Relaxed structures: FeSn2

In FeSn2, a fraction x of the Sn atoms was replaced by Pb. Every composition used one cell of 6 atoms with 4 of these sites, and the atoms and the lattice relaxed.

FeSn2 (I4/mcm), spin-polarized, not the ground state, relaxed in r2SCAN (VASP):
{"group": "I4/mcm", "cell": {"a": 6.623, "c": 5.306}, "sites": [["Fe", "4a", 0, 0, 0.25], ["Sn", "8h", 0.1614, 0.3386, 0.5]]}

Fe2Sn3Pb (Fmm2), spin-polarized, relaxed in PBEsol (VASP):
{"group": "Fmm2", "cell": {"a": 5.305, "b": 9.28, "c": 9.18}, "sites": [["Fe", "8b", 0.25, 0.25, 0.2534], ["Pb", "4a", 0, 0, 0.6592], ["Sn", "4a", 0, 0, 0.3334], ["Sn", "8c", 0, 0.163, 0.0003]]}

Fe2SnPb3 (Fmm2), spin-polarized, relaxed in PBEsol (VASP):
{"group": "Fmm2", "cell": {"a": 5.396, "b": 9.497, "c": 9.637}, "sites": [["Fe", "8b", 0.25, 0.25, 0.2529], ["Pb", "4a", 0, 0, 0.1603], ["Pb", "8c", 0, 0.1628, 0.5001], ["Sn", "4a", 0, 0, 0.8337]]}
